Relaxed structures: UPdAs2

In UPdAs2, every Pd atom was replaced by Cu, Pt or Au. Each began in the structure of UPdAs2, and the atoms and the lattice relaxed within its symmetry.

UPtAs2 (P4/nmm), spin-polarized, relaxed in r2SCAN (VASP) (doubtful):
{"group": "P4/nmm", "origin": 2, "cell": {"a": 3.994, "c": 9.66}, "sites": [["As", "2a", 0.25, 0.75, 0], ["As", "2c", 0.25, 0.25, 0.6859], ["Pt", "2b", 0.25, 0.75, 0.5], ["U", "2c", 0.25, 0.25, 0.2367]]}

UAuAs2 (P4/nmm), spin-polarized, relaxed in r2SCAN (VASP):
{"group": "P4/nmm", "origin": 2, "cell": {"a": 4.066, "c": 9.904}, "sites": [["As", "2a", 0.25, 0.75, 0], ["As", "2c", 0.25, 0.25, 0.6955], ["Au", "2b", 0.25, 0.75, 0.5], ["U", "2c", 0.25, 0.25, 0.2249]]}
